Relaxed structures: CuAlO2

Superlattices of CuAlO2 and CuScO2 were built with (0001) interfaces. Each has n planes of Al and then n of Sc, and n was varied. Each stands free: its atoms and lattice relaxed, so the two kinds of layer share one in-plane lattice. The two pure crystals are given unstrained, in the same structure.

CuAlO2 (R-3m), relaxed in MS2 (VASP):
{"group": "R-3m", "cell": {"a": 2.837, "c": 16.973}, "sites": [["Al", "3b", 0, 0, 0.5], ["Cu", "3a", 0, 0, 0], ["O", "6c", 0, 0, 0.11]]}

CuAlO2 (R-3m), relaxed in BLYP (SIESTA):
{"group": "R-3m", "cell": {"a": 2.92, "c": 17.292}, "sites": [["Al", "3b", 0, 0, 0.5], ["Cu", "3a", 0, 0, 0], ["O", "6c", 0, 0, 0.1102]]}

Cu2ScAlO4 (R-3m), 1 + 1 superlattice, relaxed in LDA (Quantum ESPRESSO):
{"group": "R-3m", "cell": {"a": 2.992, "c": 33.746}, "sites": [["Al", "3b", 0, 0, 0.5], ["Cu", "6c", 0, 0, 0.2478], ["O", "6c", 0, 0, 0.1937], ["O", "6c", 0, 0, 0.3011], ["Sc", "3a", 0, 0, 0]]}

Cu2ScAlO4 (R-3m), 1 + 1 superlattice, relaxed in MS2 (VASP):
{"group": "R-3m", "cell": {"a": 3.034, "c": 34.216}, "sites": [["Al", "3b", 0, 0, 0.5], ["Cu", "6c", 0, 0, 0.2474], ["O", "6c", 0, 0, 0.1932], ["O", "6c", 0, 0, 0.3011], ["Sc", "3a", 0, 0, 0]]}

Cu2ScAlO4 (R-3m), 1 + 1 superlattice, relaxed in BLYP (SIESTA):
{"group": "R-3m", "cell": {"a": 3.103, "c": 34.846}, "sites": [["Al", "3a", 0, 0, 0], ["Cu", "6c", 0, 0, 0.2521], ["O", "6c", 0, 0, 0.1981], ["O", "6c", 0, 0, 0.3066], ["Sc", "3b", 0, 0, 0.5]]}

Cu2ScAlO4 (R-3m), 2 + 2 superlattice, relaxed in LDA (Quantum ESPRESSO):
{"group": "R-3m", "cell": {"a": 2.992, "c": 67.493}, "sites": [["Al", "6c", 0, 0, 0.3739], ["Cu", "3a", 0, 0, 0], ["Cu", "3b", 0, 0, 0.5], ["Cu", "6c", 0, 0, 0.2523], ["O", "6c", 0, 0, 0.027], ["O", "6c", 0, 0, 0.2256], ["O", "6c", 0, 0, 0.2793], ["O", "6c", 0, 0, 0.4733], ["Sc", "6c", 0, 0, 0.1239]]}

CuScO2 (R-3m), relaxed in LDA (Quantum ESPRESSO):
{"group": "R-3m", "cell": {"a": 3.166, "c": 16.802}, "sites": [["Cu", "3a", 0, 0, 0], ["O", "6c", 0, 0, 0.1068], ["Sc", "3b", 0, 0, 0.5]]}

CuScO2 (R-3m), relaxed in MS2 (VASP):
{"group": "R-3m", "cell": {"a": 3.232, "c": 17.072}, "sites": [["Cu", "3a", 0, 0, 0], ["O", "6c", 0, 0, 0.1071], ["Sc", "3b", 0, 0, 0.5]]}

CuScO2 (R-3m), relaxed in BLYP (SIESTA):
{"group": "R-3m", "cell": {"a": 3.28, "c": 17.381}, "sites": [["Cu", "3a", 0, 0, 0], ["O", "6c", 0, 0, 0.1078], ["Sc", "3b", 0, 0, 0.5]]}
